Crystal record: Co2Pd2Fe (R3m)

Co2Pd2Fe was derived from Co2Pd2Ni (R3m; itself made from Co by substitution) by replacing Ni by Fe.

Method
The geometry is from PBEsol (VASP, 500 eV cutoff) under symmetry constraints. Values from the machine-learned potential PET-OMat-S follow a separate relaxation.

Computing times, on virtual CPUs of a shared Intel Xeon server
Method | k-points | One run
PBEsol (VASP) | 15×15×15 | 3.8 min on 6 CPUs
revTPSS (VASP) | 15×15×15 | 43 min on 8 CPUs
PET-OMat-S | n/a | under 1 s on 1 CPU
One run is the wall time to compute the 5-atom cell from scratch, at fixed geometry with those k-points, plus any analysis of its bands, orbitals and charges, which differs between methods.

The density of states is a broadened average over interpolated bands, and can be 20% or more from the value at the Fermi level itself. The spins were started parallel, and another order may lie lower.

Structure
The crystal is trigonal (R3m). Its primitive cell in JSON:
{"lattice_angstrom": [[2.6191, 0.0, 0.0], [-1.3095, -2.2682, 0.0], [0.0, 1.5121, -10.4894]], "species": ["Co", "Co", "Fe", "Pd", "Pd"], "fractional": [[0.7944, 0.5887, 0.3831], [0.4013, 0.8026, 0.204], [0.0049, 0.0097, 0.0146], [0.6041, 0.2082, 0.8123], [0.1954, 0.3907, 0.5861]]}

Properties
Property | PBEsol | PET-OMat-S
Formation energy (eV/atom) | 0.070 | 0.044
Spin moment per atom (μB) | 1.34 | n/a
Volume per atom (Å³) | 12.46 | 13.04
Bulk modulus (GPa) | n/a | 175
Density of states at E_F (states/eV per atom) | 0.98 | n/a

It has no band gap in PBEsol, and the states at the Fermi level are mainly Co d, Pd d and Fe d.

Stability
At 0 K, PET-OMat-S finds no imaginary vibration in a supercell of 80 atoms. In PBEsol it is unstable against its elements.